Relaxed structures: ZrTiN

One point defect at a time was put into ZrTiN: Ti vacancy; Ti-on-Zr antisite. The perfect cell has 24 atoms. Its lattice was held, and the atoms relaxed.

A neutral Ti vacancy in ZrTiN (Pmn21), 24-atom cell, relaxed in r2SCAN (VASP):
23
Lattice="0 5.1993 5.1832 0 -5.1993 5.1832 6.3411 0 5.1832" pbc="T T T"
N 1.585 1.177 2.53
Zr 0.051 -2.922 3.68
Ti 1.585 -0.274 4.076
Ti 4.688 -0.313 4.154
N 0.015 -1.18 5.134
N 3.156 -1.18 5.134
Zr 1.585 2.996 6.206
Zr 4.689 -2.364 6.317
Zr 1.585 -2.329 6.268
Ti 0.057 0.319 6.659
Ti 3.113 0.319 6.659
Ti 6.296 0.268 6.721
N 1.585 1.2 7.657
N 4.714 1.105 7.793
Zr 3.195 -2.834 8.895
Zr 3.119 2.278 8.863
Zr 6.317 2.365 8.895
Ti 4.823 -0.313 9.337
N 3.259 -1.138 10.369
N 6.252 4.061 10.369
Zr 4.823 -2.364 11.5
Ti 3.216 0.268 11.904
N 4.797 1.105 12.977

A neutral Ti vacancy in ZrTiN (Pmn21), 24-atom cell, relaxed in PBE (VASP):
23
Lattice="0 5.2021 5.2009 0 -5.2021 5.2009 6.3532 0 5.2009" pbc="T T T"
N 1.588 1.184 2.547
Zr 0.051 -2.925 3.69
Ti 1.588 -0.27 4.091
Ti 4.7 -0.307 4.168
N 0.015 -1.186 5.154
N 3.162 -1.186 5.154
Zr 1.588 2.999 6.226
Zr 4.697 -2.362 6.34
Zr 1.588 -2.331 6.29
Ti 0.054 0.317 6.681
Ti 3.123 0.317 6.681
Ti 6.309 0.262 6.741
N 1.588 1.203 7.685
N 4.729 1.114 7.82
Zr 3.201 -2.837 8.925
Zr 3.125 2.277 8.891
Zr 6.329 2.365 8.925
Ti 4.829 -0.307 9.369
N 3.261 -1.146 10.4
N 6.269 4.056 10.4
Zr 4.832 -2.362 11.541
Ti 3.221 0.262 11.942
N 4.801 1.114 13.021

A neutral Ti-on-Zr antisite in ZrTiN (Pmn21), 24-atom cell, relaxed in r2SCAN (VASP):
24
Lattice="0 5.1993 5.1832 0 -5.1993 5.1832 6.3411 0 5.1832" pbc="T T T"
Ti 0.02 0.295 1.508
Zr 0.015 2.364 3.649
Zr 0.006 -2.876 3.704
Ti 1.585 -0.269 4.128
N 0.049 -1.193 5.192
N 3.121 -1.193 5.192
Ti 1.585 -2.321 6.24
Zr 4.748 -2.34 6.27
Zr 1.585 2.857 6.273
Ti 0.004 0.239 6.735
Ti 3.166 0.239 6.735
N 1.585 -3.974 7.688
N 4.763 1.156 7.75
N 1.585 1.149 7.752
Zr 3.156 -2.835 8.833
Zr 3.165 2.323 8.887
Ti 1.585 -0.27 9.306
Ti 4.78 -0.268 9.311
Ti 4.732 4.931 9.311
N 3.178 -1.162 10.345
N 6.333 4.037 10.345
Zr 4.764 -2.34 11.453
Ti 3.151 0.295 11.874
N 4.749 1.156 12.933

A neutral Ti-on-Zr antisite in ZrTiN (Pmn21), 24-atom cell, relaxed in PBE (VASP):
24
Lattice="0 5.2021 5.2009 0 -5.2021 5.2009 6.3532 0 5.2009" pbc="T T T"
Ti 0.019 0.289 1.516
Zr 0.006 -2.878 3.713
Zr 0.014 2.365 3.658
Ti 1.588 -0.262 4.145
Ti 4.74 -0.262 4.145
N 0.048 -1.199 5.21
N 3.129 -1.199 5.21
Ti 1.588 -2.319 6.257
Zr 4.757 -2.343 6.288
Zr 1.588 2.859 6.29
Ti 0.006 0.232 6.761
Ti 3.17 0.232 6.761
N 1.588 -3.97 7.714
N 1.588 1.156 7.78
N 4.77 1.161 7.777
Zr 3.162 -2.837 8.859
Zr 3.171 2.324 8.914
Ti 1.588 -0.262 9.341
Ti 4.79 -0.262 9.346
N 3.184 -1.168 10.38
N 6.346 4.035 10.38
Zr 4.773 -2.343 11.489
Ti 3.158 0.289 11.917
N 4.759 1.161 12.978
